Relaxed structures: TiAl2

In TiAl2, one Al atom in 16 (next to 8 Al and 4 Ti) was replaced by Mn, Sb or Au. All runs used one cell of 24 atoms, in which the atoms and the lattice relaxed.

Mn substituting for Al (next to 8 Al and 4 Ti) in TiAl2 (I41/amd), 1 in 16, spin-polarized, relaxed in PBEsol:
24
Lattice="-3.9123 -3.9307 0 -3.9123 3.9307 0 1.9562 -1.9654 -11.9935" pbc="T T T"
Ti -1.956 -1.965 -10.102
Ti -1.956 1.965 -10.1
Al -3.912 0 -9.907
Al 0 0 -9.882
Al 0.001 -2.024 -7.977
Al -3.913 -1.907 -7.977
Ti -1.96 -3.93 -7.867
Ti -1.952 -0.001 -7.867
Al -1.956 -1.965 -5.988
Mn -3.912 0 -6.011
Al 0 0 -5.995
Al -1.956 1.965 -5.988
Ti -5.889 0 -4.11
Ti -1.936 0 -4.11
Al -3.912 -1.911 -4.019
Al -3.913 1.911 -4.019
Al -1.956 -1.965 -2.1
Al -1.956 1.965 -2.1
Ti -3.912 0 -1.894
Ti 0 0 -1.909
Al -3.912 -1.967 -0.004
Al -5.87 0.001 -0.002
Al -1.954 0 -0.002
Al -3.912 1.967 -0.004

Mn substituting for Al (next to 8 Al and 4 Ti) in TiAl2 (I41/amd), 1 in 16, spin-polarized, relaxed in r2SCAN (doubtful):
24
Lattice="-3.9488 -3.9351 0 -3.949 3.9352 0 1.9745 -1.9676 -12.0882" pbc="T T T"
Ti -1.974 -1.968 -10.196
Ti -1.974 1.968 -10.197
Al -3.949 0 -9.994
Al 0 0 -9.985
Al 0.001 -2.023 -8.079
Al -3.95 -1.912 -8.079
Ti -2.007 -3.934 -7.96
Ti -1.942 -0.001 -7.96
Mn -3.949 0 -6.051
Al -1.974 -1.968 -6.041
Al 0 0 -6.039
Al -1.974 1.968 -6.042
Ti -5.965 0 -4.117
Ti -1.933 0.001 -4.117
Al -3.948 -1.917 -4.01
Al -3.949 1.917 -4.01
Al -1.974 -1.968 -2.095
Al -1.974 1.968 -2.094
Ti -3.949 0 -1.895
Ti 0 0 -1.911
Al -3.948 -1.968 0
Al -5.925 0.001 -0.005
Al -1.973 -0.001 -0.005
Al -3.95 1.968 0

Sb substituting for Al (next to 8 Al and 4 Ti) in TiAl2 (I41/amd), 1 in 16, relaxed in PBEsol:
24
Lattice="-3.9642 -3.9599 0 -3.964 3.9597 0 1.982 -1.9798 -12.1457" pbc="T T T"
Al -3.962 -1.976 -12.138
Al -0.002 -1.984 -12.138
Ti -1.982 -1.98 -10.271
Ti -1.982 1.98 -10.271
Al 0 0 -10.096
Al -3.964 0 -10.05
Al -3.963 -2.027 -8.267
Al -0.001 -1.933 -8.267
Ti -2.021 -3.961 -7.978
Ti -1.943 0.001 -7.978
Al -1.982 -1.98 -6.07
Sb -3.964 0 -6.105
Al 0 0 -6.075
Al -1.982 1.98 -6.071
Ti -5.952 -0.001 -4.172
Ti -1.976 0.001 -4.172
Al -3.965 -2.023 -3.879
Al -3.964 2.023 -3.879
Al -1.982 -1.98 -2.077
Al -1.982 1.98 -2.074
Ti -3.964 0 -1.873
Ti 0 0 -1.849
Al -3.962 -1.978 0
Al -3.966 1.978 0

Sb substituting for Al (next to 8 Al and 4 Ti) in TiAl2 (I41/amd), 1 in 16, relaxed in r2SCAN:
24
Lattice="-3.9815 -3.9751 0 -3.9813 3.9748 0 1.9906 -1.9874 -12.1721" pbc="T T T"
Al -1.989 -3.973 -12.169
Al -3.979 -1.984 -12.166
Al -0.002 -1.991 -12.166
Al -1.993 -0.002 -12.169
Ti -1.991 -1.988 -10.293
Ti -1.991 1.987 -10.292
Al -3.981 0 -10.077
Al 0 0 -10.121
Al -3.981 -2.036 -8.284
Al -0.001 -1.94 -8.284
Ti -2.033 -3.976 -7.998
Ti -1.949 0.001 -7.998
Al -1.991 -1.988 -6.086
Sb -3.981 0 -6.119
Al 0 0 -6.086
Al -1.991 1.987 -6.087
Ti -5.979 -0.001 -4.179
Ti -1.984 0.001 -4.179
Al -3.982 -2.032 -3.888
Al -3.981 2.031 -3.888
Al -1.991 -1.988 -2.078
Al -1.991 1.987 -2.076
Ti -3.981 0 -1.877
Ti 0 0 -1.853

Au substituting for Al (next to 8 Al and 4 Ti) in TiAl2 (I41/amd), 1 in 16, relaxed in PBEsol:
24
Lattice="-3.955 -3.905 0 -3.9549 3.9049 0 1.9774 -1.9524 -12.1073" pbc="T T T"
Al -1.975 -3.904 -12.106
Al -3.957 -1.952 -12.101
Al 0.002 -1.953 -12.101
Al -1.98 -0.001 -12.106
Ti -1.977 -1.952 -10.203
Ti -1.977 1.952 -10.208
Al -3.955 0 -10.014
Al 0 0 -10.026
Al 0 -1.994 -8.124
Al -3.955 -1.91 -8.124
Ti -2.065 -3.905 -8
Ti -1.89 0 -8
Al -1.978 -1.952 -6.052
Au -3.955 0 -6.098
Al 0 0 -6.05
Al -1.977 1.952 -6.053
Ti -6.01 -0.001 -4.106
Ti -1.9 0 -4.106
Al -3.955 -1.894 -3.982
Al -3.955 1.894 -3.982
Al -1.978 -1.952 -2.094
Al -1.977 1.952 -2.091
Ti -3.955 0 -1.874
Ti 0 0 -1.901

Au substituting for Al (next to 8 Al and 4 Ti) in TiAl2 (I41/amd), 1 in 16, relaxed in r2SCAN:
24
Lattice="-3.9713 -3.9234 0 -3.9712 3.9233 0 1.9856 -1.9616 -12.13" pbc="T T T"
Al -1.984 -3.922 -12.125
Al -3.973 -1.961 -12.127
Al 0.002 -1.963 -12.127
Al -1.988 -0.002 -12.125
Ti -1.986 -1.962 -10.224
Ti -1.986 1.962 -10.229
Al -3.971 0 -10.036
Al 0 0 -10.049
Al 0 -2.001 -8.139
Al -3.972 -1.923 -8.139
Ti -2.071 -3.923 -8.015
Ti -1.9 0 -8.015
Al -1.986 -1.962 -6.067
Au -3.971 0 -6.106
Al 0 0 -6.058
Al -1.986 1.962 -6.067
Ti -6.03 -0.001 -4.114
Ti -1.912 0 -4.114
Al -3.971 -1.911 -3.989
Al -3.971 1.911 -3.989
Al -1.986 -1.962 -2.093
Al -1.986 1.962 -2.09
Ti -3.971 0 -1.879
Ti 0 0 -1.902
